Relaxed structures: CaMnSn

In CaMnSn, every Ca atom was replaced by Mg or Ba. Each began in the structure of CaMnSn, and the atoms and the lattice relaxed within its symmetry.

CaMnSn (P4/nmm), spin-polarized, relaxed in r2SCAN (our DFT code):
{"group": "P4/nmm", "origin": 2, "cell": {"a": 4.507, "c": 7.425}, "sites": [["Ca", "2c", 0.25, 0.25, 0.6735], ["Mn", "2a", 0.25, 0.75, 0], ["Sn", "2c", 0.25, 0.25, 0.2263]]}

CaMnSn (P4/nmm), spin-polarized, relaxed in PBEsol (our DFT code):
{"group": "P4/nmm", "origin": 2, "cell": {"a": 4.401, "c": 7.268}, "sites": [["Ca", "2c", 0.25, 0.25, 0.6782], ["Mn", "2a", 0.25, 0.75, 0], ["Sn", "2c", 0.25, 0.25, 0.2202]]}

CaMnSn (P4/nmm), spin-polarized, relaxed in optPBE-vdW (VASP):
{"group": "P4/nmm", "origin": 2, "cell": {"a": 4.483, "c": 7.35}, "sites": [["Ca", "2c", 0.25, 0.25, 0.678], ["Mn", "2a", 0.25, 0.75, 0], ["Sn", "2c", 0.25, 0.25, 0.2237]]}

CaMnSn (P4/nmm), spin-polarized, relaxed in HSE06 (our DFT code):
{"group": "P4/nmm", "origin": 2, "cell": {"a": 4.545, "c": 7.548}, "sites": [["Ca", "2c", 0.25, 0.25, 0.6684], ["Mn", "2a", 0.25, 0.75, 0], ["Sn", "2c", 0.25, 0.25, 0.2305]]}

MgMnSn (P4/nmm), spin-polarized, relaxed in r2SCAN (our DFT code):
{"group": "P4/nmm", "origin": 2, "cell": {"a": 4.298, "c": 6.826}, "sites": [["Mg", "2c", 0.25, 0.25, 0.682], ["Mn", "2a", 0.25, 0.75, 0], ["Sn", "2c", 0.25, 0.25, 0.2562]]}

MgMnSn (P4/nmm), spin-polarized, relaxed in PBEsol (our DFT code):
{"group": "P4/nmm", "origin": 2, "cell": {"a": 4.2, "c": 6.622}, "sites": [["Mg", "2c", 0.25, 0.25, 0.6935], ["Mn", "2a", 0.25, 0.75, 0], ["Sn", "2c", 0.25, 0.25, 0.253]]}

MgMnSn (P4/nmm), spin-polarized, relaxed in optPBE-vdW (VASP):
{"group": "P4/nmm", "origin": 2, "cell": {"a": 4.276, "c": 6.7}, "sites": [["Mg", "2c", 0.25, 0.25, 0.695], ["Mn", "2a", 0.25, 0.75, 0], ["Sn", "2c", 0.25, 0.25, 0.2565]]}

MgMnSn (P4/nmm), spin-polarized, relaxed in HSE06 (our DFT code):
{"group": "P4/nmm", "origin": 2, "cell": {"a": 4.331, "c": 7.063}, "sites": [["Mg", "2c", 0.25, 0.25, 0.6672], ["Mn", "2a", 0.25, 0.75, 0], ["Sn", "2c", 0.25, 0.25, 0.2583]]}

BaMnSn (P4/nmm), spin-polarized, relaxed in PBEsol (our DFT code):
{"group": "P4/nmm", "origin": 2, "cell": {"a": 4.692, "c": 7.888}, "sites": [["Ba", "2c", 0.25, 0.25, 0.6781], ["Mn", "2a", 0.25, 0.75, 0], ["Sn", "2c", 0.25, 0.25, 0.1869]]}

BaMnSn (P4/nmm), spin-polarized, relaxed in optPBE-vdW (VASP):
{"group": "P4/nmm", "origin": 2, "cell": {"a": 4.798, "c": 7.982}, "sites": [["Ba", "2c", 0.25, 0.25, 0.6782], ["Mn", "2a", 0.25, 0.75, 0], ["Sn", "2c", 0.25, 0.25, 0.1906]]}

BaMnSn (P4/nmm), spin-polarized, relaxed in HSE06 (our DFT code):
{"group": "P4/nmm", "origin": 2, "cell": {"a": 4.852, "c": 8.113}, "sites": [["Ba", "2c", 0.25, 0.25, 0.6751], ["Mn", "2a", 0.25, 0.75, 0], ["Sn", "2c", 0.25, 0.25, 0.2016]]}
